Trigonal BeZn5S5Se from first principles

This crystal was built from HgZn5S5Se (P3m1; itself made from ZnS by substitution) by replacing Hg by Be.

PBEsol: plane-wave DFT (VASP), gave the structure
HSE06: hybrid DFT (VASP), at the PBEsol geometry
PET-OMAD-S: machine-learned potential, relaxed for itself

Computing times, on virtual CPUs of a shared Intel Xeon server
Method | k-points | One run
PBEsol (VASP) | 8×8×1 | 94 s on 1 CPU
HLE17 (VASP) | 8×8×1 | 7.7 min on 1 CPU
RS-DDH (VASP) | 4×4×1 | 2.6 min on 4 CPUs
HSE06 (VASP) | 4×4×1 | 2.3 min on 6 CPUs
PET-OMAD-S | n/a | under 1 s on 1 CPU
One run is the wall time to compute the 12-atom cell from scratch, at fixed geometry with those k-points, plus any analysis of its bands, orbitals and charges, which differs between methods. One run of RS-DDH (VASP) leaves out the run for its permittivity. Semilocal runs correct the energies, forces and stresses of HSE06 (VASP) for a coarse k-mesh, and a single run's time leaves them out.

The formation energy's elemental references include the S8 molecule. The HSE06 k-mesh is coarse, which can put its gap about 0.05 eV off.

Band gap (eV): PBEsol gives 1.71, HSE06 gives 3.00
Formation energy (eV/atom): PBEsol gives −0.795, PET-OMAD-S gives −0.811
Volume per atom (Å³): PBEsol gives 18.93, PET-OMAD-S gives 18.90
Mean static permittivity: PBEsol gives 8.9
Bulk modulus (GPa): PBEsol gives 78, PET-OMAD-S gives 76
Harmonic-mean electron mass (m_e): PBEsol gives 0.184, HSE06 gives 0.217

In PBEsol the gap is direct; the valence edge is mainly Se p; the conduction edge is mainly Zn s and S s.

At 0 K, PBEsol finds no imaginary vibration at the zone centre.

The crystal is trigonal (P3m1). Its primitive cell in POSCAR format:
BeZn5S5Se
1.0
0 3.2533 1.8783
0 -3.2533 1.8783
18.5881 0 0
S Zn Se Be
5 5 1 1
Direct
0.6667 0.3333 0.3015
0.3333 0.6667 0.47
0.6667 0.3333 0.6153
0.3333 0.6667 0.7832
0.6667 0.3333 0.951
0.3333 0.6667 0.994
0.6667 0.3333 0.1776
0.3333 0.6667 0.3451
0.3333 0.6667 0.6587
0.6667 0.3333 0.8264
0.3333 0.6667 0.1248
0.6667 0.3333 0.5025

Be has 4 S at 2.10 to 2.25 Å.